Relaxed structures: ScRu

Films of ScRu with (110) faces were cut to different thicknesses. Each has the bulk's composition, and bare surfaces. The in-plane lattice was held at the bulk's, and all atoms relaxed.

The (110) surface of ScRu (Pm-3m), 4.5 Å film, relaxed in PBE (Quantum ESPRESSO):
4
Lattice="4.5411 0 0 0 3.211 0 0 0 15.2721" pbc="T T F"
Sc 0 1.606 6.492
Ru 2.271 0 6.68
Ru 0 0 8.592
Sc 2.271 1.606 8.78

The (110) surface of ScRu (Pm-3m), 9.1 Å film, relaxed in PBE (Quantum ESPRESSO):
8
Lattice="4.5411 0 0 0 3.211 0 0 0 19.8163" pbc="T T F"
Ru 2.271 0 6.581
Sc 0 1.606 6.561
Ru 0 0 8.753
Sc 2.271 1.606 8.784
Sc 0 1.606 11.032
Ru 2.271 0 11.063
Ru 0 0 13.236
Sc 2.271 1.606 13.255

The (110) surface of ScRu (Pm-3m), 13.6 Å film, relaxed in PBE (Quantum ESPRESSO):
12
Lattice="4.5411 0 0 0 3.211 0 0 0 24.3605" pbc="T T F"
Sc 0 1.606 6.545
Ru 2.271 0 6.569
Ru 0 0 8.743
Sc 2.271 1.606 8.79
Ru 2.271 0 11.042
Sc 0 1.606 11.056
Ru 0 0 13.319
Sc 2.271 1.606 13.305
Ru 2.271 0 15.618
Sc 0 1.606 15.57
Ru 0 0 17.792
Sc 2.271 1.606 17.815

The (110) surface of ScRu (Pm-3m), 18.2 Å film, relaxed in PBE (Quantum ESPRESSO):
16
Lattice="4.5411 0 0 0 3.211 0 0 0 28.9047" pbc="T T F"
Ru 2.271 0 6.593
Sc 0 1.606 6.561
Ru 0 0 8.751
Sc 2.271 1.606 8.804
Ru 2.271 0 11.05
Sc 0 1.606 11.061
Ru 0 0 13.316
Sc 2.271 1.606 13.321
Ru 2.271 0 15.589
Sc 0 1.606 15.584
Sc 2.271 1.606 17.843
Ru 0 0 17.855
Sc 0 1.606 20.101
Ru 2.271 0 20.154
Ru 0 0 22.312
Sc 2.271 1.606 22.344
